Relaxed structures: Sn2PbSi5

In Sn2PbSi5, one Pb atom in 4 was replaced by P, In or Bi. All runs used one cell of 32 atoms, in which the atoms and the lattice relaxed.

P substituting for Pb in Sn2PbSi5 (Cm), 1 in 4, relaxed in PBE:
32
Lattice="-8.2134 0 5.9204 8.27 0 5.9995 -0.0283 8.3266 -5.96" pbc="T T T"
Si -0.028 6.421 -4.448
P -0.1 0 0.095
Sn 0.068 4.105 0.064
Pb 4.023 4.159 0.086
Si 0 1.906 1.512
Si -4.142 2.037 1.663
Si 4.174 2.047 1.72
Si 0.011 6.184 1.661
Si -4.068 6.28 1.68
Si 4.1 6.29 1.702
Si -2.049 1.914 2.85
Si -6.185 6.182 2.826
Si 2.056 2.144 2.865
Si -6.217 2.186 2.934
Si 6.192 6.412 2.889
Si 2.024 6.141 2.973
Si -1.997 6.37 2.969
Sn -1.993 4.117 4.236
Si -6.218 4.204 4.227
Si -2.094 0 4.281
Sn 2.166 0 4.293
Si 2.024 4.123 4.266
Sn 6.248 4.21 4.276
Pb -0.047 0 6.024
Sn 0.097 4.222 6.023
Pb 4.051 4.167 6.046
Sn -4.032 0 6.053
Sn 4.281 0 6.073
Si 0.039 2.142 7.621
Si -1.968 1.956 8.929
Si -1.848 0 10.402
Sn 1.997 0 10.408

In substituting for Pb in Sn2PbSi5 (Cm), 1 in 4, relaxed in PBE:
32
Lattice="-8.1842 0 6.0371 8.2043 0 6.0655 -0.01 8.4278 -6.0513" pbc="T T T"
Si 0.006 6.336 -4.401
Si -2.04 6.417 -3.086
In -0.121 0 0.149
Pb -4.174 4.21 0.084
Sn 0.075 4.191 0.093
Pb 4.02 4.218 0.098
Si -4.084 2.074 1.671
Si 0.016 2.091 1.651
Si 4.098 2.078 1.678
Si 0.009 6.281 1.665
Si -4.097 6.35 1.663
Si 4.11 6.354 1.685
Si -2.03 2.011 2.965
Si -6.14 2.201 2.965
Si 2.044 2.226 2.971
Si -6.15 6.202 2.957
Si 2.054 6.227 2.979
Si -2.043 6.437 2.959
Si -2.081 0 4.341
Sn 2.102 0 4.333
Si -6.164 4.207 4.347
Sn -2.011 4.224 4.336
Sn 6.183 4.203 4.35
Si 2.03 4.221 4.361
Sn -4.059 0 6.116
Pb -0.066 0 6.143
Sn 4.228 0 6.137
Sn 0.085 4.237 6.144
Si 0.019 2.147 7.716
Si -2.033 1.99 9.01
Si -1.966 0 10.393
Sn 1.972 0 10.422

Bi substituting for Pb in Sn2PbSi5 (Cm), 1 in 4, relaxed in PBE:
32
Lattice="-8.2883 0 5.9891 8.3393 0 6.0605 -0.0255 8.4158 -6.0248" pbc="T T T"
Si -0.008 6.24 -4.313
Si -2.105 6.43 -3.078
Bi -0.097 0 0.076
Pb -4.248 4.207 0.056
Sn 0.075 4.213 0.063
Pb 4.065 4.208 0.092
Si -4.147 2.074 1.663
Si 4.176 2.081 1.699
Si 0.017 2.175 1.712
Si -4.138 6.334 1.663
Si 0.014 6.279 1.671
Si 4.167 6.342 1.698
Si -2.079 1.985 2.947
Si -6.236 2.229 2.92
Si -6.209 6.203 2.931
Si -2.062 6.409 2.931
Si 2.105 2.213 2.967
Si 2.078 6.187 2.955
Si -2.096 0 4.333
Sn 2.137 0 4.339
Si -6.245 4.212 4.308
Sn -2.03 4.205 4.319
Si 2.069 4.204 4.344
Sn 6.284 4.211 4.354
Sn -4.047 0 6.108
Pb -0.06 0 6.095
Sn 4.255 0 6.13
Sn 0.101 4.203 6.088
Si 0.04 2.137 7.696
Si -2.036 2.006 8.956
Si -2.112 0 10.311
Sn 2.203 0 10.342
